Relaxed structures: Ba2SrCaTe4

The amount of As in Ba2SrCaTe4 was varied, by putting it in place of one Te atom (next to 3 Ba, 2 Ca and 1 Sr) in cells of 48, 32 and 16 atoms. In each cell the atoms and the lattice relaxed.

Ba2SrCaTe4 (P2/m), relaxed in HSE06:
{"group": "P2/m", "cell": {"a": 8.316, "b": 4.802, "c": 8.325, "beta": 109.45}, "sites": [["Ba", "1a", 0, 0, 0], ["Ba", "1e", 0.5, 0.5, 0], ["Ca", "1g", 0.5, 0, 0.5], ["Sr", "1f", 0, 0.5, 0.5], ["Te", "2m", 0.2498, 0, 0.7332], ["Te", "2n", 0.2621, 0.5, 0.2705]]}

As substituting for Te (next to 3 Ba, 2 Ca and 1 Sr) in Ba2SrCaTe4 (P2/m), 4.17% As, spin-polarized, relaxed in HSE06:
48
Lattice="8.3262 9.602 0.0094 2.7693 -9.6049 -7.7996 -5.5623 9.6037 -7.8057" pbc="T T T"
Ba -2.785 0.031 -15.519
Te -1.342 -2.425 -13.501
Te 2.742 4.804 -13.531
Te 2.686 9.602 -13.508
As -1.345 2.4 -13.446
Ca 0.003 0.029 -11.782
Ca -0.012 4.756 -11.783
Sr 4.126 12.013 -11.754
Sr 4.167 2.394 -11.708
Sr 4.155 7.2 -11.707
Te 1.342 -2.414 -9.903
Te 5.589 -0.003 -9.881
Te 1.337 2.397 -9.939
Te -2.729 4.777 -9.942
Te 5.586 4.802 -9.883
Te 1.336 7.192 -9.927
Te 5.604 9.635 -9.942
Te 1.301 12.005 -9.889
Ba 6.928 -2.4 -7.793
Ba 2.763 -0.002 -7.809
Ba -1.387 2.402 -7.823
Ba 6.917 2.404 -7.792
Ba 2.765 4.8 -7.808
Ba -1.388 7.183 -7.822
Ba 6.928 7.218 -7.816
Ba 2.777 9.6 -7.82
Ba 2.777 14.4 -7.815
Ba 2.767 -4.827 -7.718
Ba -1.436 11.995 -7.716
Te 4.197 -2.38 -5.68
Te -0.055 0.006 -5.724
Te 4.189 2.403 -5.679
Te -0.048 4.793 -5.722
Te 8.239 4.822 -5.703
Te 4.202 7.201 -5.687
Te -0.022 9.579 -5.732
Te 4.215 11.998 -5.695
Sr 1.374 -2.382 -3.891
Ca 5.53 0.006 -3.877
Sr 1.376 2.398 -3.884
Ca -2.765 4.797 -3.893
Ca 5.529 4.806 -3.874
Sr 1.385 7.183 -3.885
Ca 5.554 9.604 -3.885
Te 6.899 7.221 -2.079
Te 6.898 12.002 -2.072
Te 2.802 0.012 -2.039
Te 2.802 4.779 -2.034

As substituting for Te (next to 3 Ba, 2 Ca and 1 Sr) in Ba2SrCaTe4 (P2/m), 4.17% As, spin-polarized, relaxed in PBEsol:
48
Lattice="8.1842 9.4576 0.0049 2.7221 -9.4569 -7.7133 -5.4615 9.4577 -7.7199" pbc="T T T"
Ba -2.697 0.068 -15.361
As -1.32 2.367 -13.361
Te 2.675 4.725 -13.371
Te 2.667 9.465 -13.356
Te -1.326 -2.374 -13.338
Ca -0.062 0.106 -11.654
Ca -0.066 4.613 -11.658
Ca 0.001 -4.724 -11.564
Sr 4.087 2.361 -11.573
Sr 4.078 7.089 -11.572
Ca -0.01 9.458 -11.564
Sr 4.168 11.824 -11.631
Te 1.312 -2.366 -9.807
Te 5.5 0.001 -9.774
Te 1.316 2.36 -9.805
Te -2.692 4.72 -9.789
Te 5.497 4.728 -9.775
Te 1.297 7.066 -9.829
Te 5.493 9.462 -9.784
Te 1.303 11.825 -9.803
Ba 2.76 -4.783 -7.651
Ba 6.82 -2.359 -7.705
Ba 2.72 -0.012 -7.72
Ba -1.369 2.363 -7.718
Ba 6.817 2.366 -7.708
Ba 2.719 4.731 -7.722
Ba -1.369 7.089 -7.725
Ba 6.826 7.093 -7.72
Ba 2.711 9.452 -7.729
Ba 2.718 14.189 -7.718
Ba -1.451 11.822 -7.648
Te -0.051 0.002 -5.654
Te -0.049 4.727 -5.656
Te -0.048 9.453 -5.658
Te 4.136 -2.356 -5.614
Te 4.132 2.367 -5.622
Te 8.127 4.732 -5.636
Te 4.136 7.096 -5.623
Te 4.134 11.818 -5.626
Sr 1.363 2.366 -3.852
Sr 1.36 -2.355 -3.849
Ca 5.455 4.736 -3.841
Sr 1.356 7.089 -3.849
Ca 5.46 9.461 -3.847
Te 2.777 0.006 -2.055
Te 2.781 4.73 -2.055
Te 6.786 7.121 -2.066
Te 6.775 11.824 -2.085

As substituting for Te (next to 3 Ba, 2 Ca and 1 Sr) in Ba2SrCaTe4 (P2/m), 4.17% As, spin-polarized, relaxed in r2SCAN:
48
Lattice="8.3388 9.6162 0.0107 2.7711 -9.6182 -7.8197 -5.5714 9.6175 -7.8285" pbc="T T T"
Ba -2.789 0.036 -15.564
Te 2.74 4.81 -13.564
Te -1.347 -2.426 -13.534
As -1.343 2.404 -13.48
Te 2.689 9.617 -13.541
Ca -0.004 0.04 -11.812
Ca -0.016 4.755 -11.813
Sr 4.137 12.03 -11.785
Sr 4.17 2.398 -11.739
Sr 4.158 7.21 -11.738
Te 1.338 2.401 -9.964
Te -2.733 4.783 -9.973
Te 1.334 7.201 -9.959
Te 5.61 9.649 -9.969
Te 1.34 -2.416 -9.934
Te 5.596 -0.002 -9.91
Te 5.594 4.81 -9.913
Te 1.298 12.023 -9.919
Ba 6.937 -2.402 -7.813
Ba 2.766 -0.003 -7.829
Ba -1.39 2.405 -7.842
Ba 6.926 2.408 -7.813
Ba 2.769 4.808 -7.828
Ba -1.392 7.195 -7.843
Ba 6.938 7.227 -7.835
Ba 2.777 9.614 -7.84
Ba 2.778 14.422 -7.834
Ba 2.774 -4.838 -7.74
Ba -1.452 12.014 -7.735
Te 4.204 -2.385 -5.69
Te -0.057 0.005 -5.736
Te 4.196 2.407 -5.69
Te -0.05 4.801 -5.735
Te 8.252 4.828 -5.713
Te 4.209 7.212 -5.697
Te -0.028 9.595 -5.745
Te 4.221 12.016 -5.707
Sr 1.376 -2.387 -3.902
Ca 5.538 0.004 -3.888
Sr 1.377 2.402 -3.896
Ca -2.77 4.806 -3.905
Ca 5.538 4.813 -3.884
Sr 1.386 7.196 -3.897
Ca 5.562 9.619 -3.895
Te 2.808 0.011 -2.05
Te 6.908 7.232 -2.088
Te 6.906 12.02 -2.084
Te 2.809 4.789 -2.047

As substituting for Te (next to 3 Ba, 2 Ca and 1 Sr) in Ba2SrCaTe4 (P2/m), 6.25% As, spin-polarized, relaxed in HSE06:
32
Lattice="5.5691 0 7.7885 -8.3332 9.6006 -0.0138 -8.3332 -9.6006 -0.0138" pbc="T T T"
Ba -8.326 -4.83 0.062
Ba 0.007 0.03 0.076
Ba -12.542 2.4 0.061
Te -11.13 -0.011 2.041
As -6.877 -7.2 2.144
Te -2.796 -4.79 2.055
Te -6.89 -2.381 2.093
Te -2.845 -0.007 2.078
Te -6.896 2.4 2.089
Te -2.845 4.807 2.078
Te -6.89 7.181 2.093
Ca -5.535 -4.847 3.812
Ca -13.869 0.047 3.798
Sr -1.405 2.4 3.833
Sr -9.716 -2.389 3.879
Sr -1.383 -2.411 3.893
Ca -5.559 -0.002 3.898
Sr -9.71 2.4 3.876
Ca -5.559 4.803 3.898
Te -8.263 -4.83 5.63
Te 0.07 0.03 5.644
Te -4.187 -7.2 5.675
Te -4.192 -2.428 5.673
Te -8.292 0.015 5.723
Te -4.232 2.4 5.686
Te -8.292 4.785 5.723
Te -4.192 7.229 5.673
Ba -6.929 -2.414 7.747
Ba 1.405 -2.387 7.76
Ba -2.758 -0.002 7.753
Ba 1.4 2.4 7.767
Ba -2.758 4.802 7.753

As substituting for Te (next to 3 Ba, 2 Ca and 1 Sr) in Ba2SrCaTe4 (P2/m), 6.25% As, spin-polarized, relaxed in PBEsol:
32
Lattice="5.457 0 7.6933 -8.181 9.4602 -0.0026 -8.181 -9.4602 -0.0026" pbc="T T T"
Ba -4.089 2.365 0
Ba -8.144 -9.405 0.068
Ba -8.144 -4.785 0.068
Ba -12.347 2.365 0.069
Te -2.765 -4.728 2.048
Te -10.946 -0.002 2.045
As -6.765 -7.095 2.077
Te -6.768 -2.351 2.087
Te -2.782 0 2.069
Te -6.773 2.365 2.077
Te -2.782 4.731 2.069
Te -6.768 7.081 2.087
Ca -5.494 -9.367 3.766
Ca -5.494 -4.823 3.766
Sr -9.538 2.365 3.844
Sr -1.287 2.365 3.786
Sr -9.548 -2.356 3.85
Sr -1.367 -2.375 3.853
Ca -5.451 -0.005 3.859
Ca -5.451 4.736 3.859
Te -4.131 -7.095 5.604
Te -8.131 -4.738 5.619
Te -4.134 -2.422 5.605
Te -8.128 0.003 5.642
Te 0.05 0.008 5.621
Te -4.144 2.365 5.609
Te -8.128 4.727 5.642
Te -4.134 7.152 5.605
Ba -6.806 -2.374 7.684
Ba 1.375 -2.357 7.686
Ba -2.733 -0.009 7.672
Ba -2.733 4.739 7.672

As substituting for Te (next to 3 Ba, 2 Ca and 1 Sr) in Ba2SrCaTe4 (P2/m), 6.25% As, spin-polarized, relaxed in r2SCAN:
32
Lattice="5.5787 0 7.8096 -8.3446 9.6157 -0.016 -8.3446 -9.6157 -0.016" pbc="T T T"
Ba -8.334 -4.841 0.059
Ba 0.01 0.033 0.075
Ba -12.569 2.404 0.059
Te -11.147 -0.009 2.047
As -6.881 -7.212 2.148
Te -2.803 -4.798 2.063
Te -6.898 -2.385 2.1
Te -2.848 -0.006 2.087
Te -6.905 2.404 2.096
Te -2.848 4.814 2.087
Te -6.898 7.193 2.1
Ca -5.546 -4.861 3.82
Ca -13.89 0.053 3.804
Sr -1.395 2.404 3.84
Sr -9.729 -2.392 3.885
Sr -1.385 -2.415 3.901
Ca -5.565 -0.003 3.907
Sr -9.723 2.404 3.883
Ca -5.565 4.811 3.907
Te -8.271 -4.837 5.64
Te -4.193 -7.212 5.684
Te -4.197 -2.434 5.683
Te -8.3 0.014 5.73
Te 0.073 0.029 5.656
Te -4.24 2.404 5.696
Te -8.3 4.794 5.73
Te -4.197 7.242 5.683
Ba -6.935 -2.417 7.766
Ba 1.409 -2.391 7.782
Ba -2.761 -0.002 7.772
Ba 1.405 2.404 7.789
Ba -2.761 4.81 7.772

As substituting for Te (next to 3 Ba, 2 Ca and 1 Sr) in Ba2SrCaTe4 (P2/m), 12.5% As, spin-polarized, relaxed in HSE06:
16
Lattice="-8.3468 4.8008 -0.0256 -8.3468 -4.8008 -0.0256 5.5895 0 7.7281" pbc="T T T"
Ba -8.333 -4.78 0.026
Ba -4.217 -2.4 0.032
Ba -8.333 -0.021 0.026
Te -11.171 0.001 2.015
Te -2.824 -0.001 2.04
As -6.886 -2.4 2.112
Te -6.89 2.4 2.064
Ca -5.55 -4.764 3.788
Ca -5.55 -0.037 3.788
Sr -9.721 2.4 3.817
Sr -1.403 2.4 3.82
Te -4.183 -2.4 5.614
Te -8.282 -0.01 5.602
Te 0.065 0.01 5.628
Te -4.217 2.4 5.646
Ba -6.927 -2.4 7.67

As substituting for Te (next to 3 Ba, 2 Ca and 1 Sr) in Ba2SrCaTe4 (P2/m), 12.5% As, spin-polarized, relaxed in PBEsol:
16
Lattice="-8.1525 4.722 -0.0074 -8.1525 -4.722 -0.0074 5.4426 0 7.6713" pbc="T T T"
Ba -8.127 -4.686 0.037
Ba -4.128 -2.361 0.044
Ba -8.127 -0.036 0.037
Ba -4.074 2.361 -0.001
Te -10.917 -0.002 2.046
As -6.739 -2.361 2.055
Te -2.764 0.002 2.054
Te -6.741 2.361 2.081
Ca -5.468 -4.651 3.778
Sr -9.449 -2.361 3.789
Sr -1.353 -2.361 3.833
Ca -5.468 -0.071 3.778
Te -4.116 -2.361 5.58
Te -8.096 -0.002 5.604
Te 0.057 0.002 5.612
Te -4.121 2.361 5.592

As substituting for Te (next to 3 Ba, 2 Ca and 1 Sr) in Ba2SrCaTe4 (P2/m), 12.5% As, spin-polarized, relaxed in r2SCAN:
16
Lattice="-8.35 4.8053 -0.0296 -8.35 -4.8053 -0.0296 5.5952 0 7.756" pbc="T T T"
Ba -8.334 -4.782 0.021
Ba -4.229 -2.403 0.033
Ba -8.334 -0.023 0.021
Te -11.176 0.002 2.02
Te -2.826 -0.002 2.05
As -6.882 -2.403 2.116
Te -6.89 2.403 2.072
Ca -5.553 -4.762 3.799
Sr -9.746 -2.403 3.8
Ca -5.553 -0.044 3.799
Sr -9.723 2.403 3.823
Te -4.181 -2.403 5.627
Te -8.281 -0.012 5.611
Te 0.069 0.012 5.641
Te -4.219 2.403 5.66
Ba -6.925 -2.403 7.694
